Relaxed structures: AgCoO2

One point defect at a time was put into AgCoO2: O vacancy; Co vacancy. The perfect cell has 32 atoms. Its lattice was held, and the atoms relaxed.

A neutral O vacancy in AgCoO2 (P63/mmc), 32-atom cell, relaxed in PBEsol:
{"group": "P3m1", "cell": {"a": 5.685, "c": 12.243}, "sites": [["Ag", "1a", 0, 0, 0.6986], ["Ag", "1b", "1/3", "2/3", 0.2517], ["Ag", "3d", 0.0001, 0.5001, 0.7517], ["Ag", "3d", 0.3326, 0.1663, 0.2519], ["Co", "1c", "2/3", "1/3", 0.0001], ["Co", "1c", "2/3", "1/3", 0.5036], ["Co", "3d", 0.1621, 0.3241, 0.5036], ["Co", "3d", 0.1655, 0.331, 0.9992], ["O", "1a", 0, 0, 0.9212], ["O", "1b", "1/3", "2/3", 0.0775], ["O", "1b", "1/3", "2/3", 0.4265], ["O", "3d", 0.3276, 0.1638, 0.4279], ["O", "3d", 0.3331, 0.1666, 0.0772], ["O", "3d", 0.5002, 0.0003, 0.9227], ["O", "3d", 0.5014, 0.0028, 0.5803]]}

A neutral Co vacancy in AgCoO2 (P63/mmc), 32-atom cell, spin-polarized, relaxed in PBEsol:
{"group": "P-3m1", "cell": {"a": 5.685, "c": 12.243}, "sites": [["Ag", "2d", "1/3", "2/3", 0.7487], ["Ag", "6i", 0.1673, 0.3346, 0.2473], ["Co", "1b", 0, 0, 0.5], ["Co", "3e", 0, 0.5, 0], ["Co", "3f", 0, 0.5, 0.5], ["O", "2d", "1/3", "2/3", 0.5766], ["O", "2d", "1/3", "2/3", 0.92], ["O", "6i", 0.1662, 0.3325, 0.4219], ["O", "6i", 0.1805, 0.361, 0.0785]]}
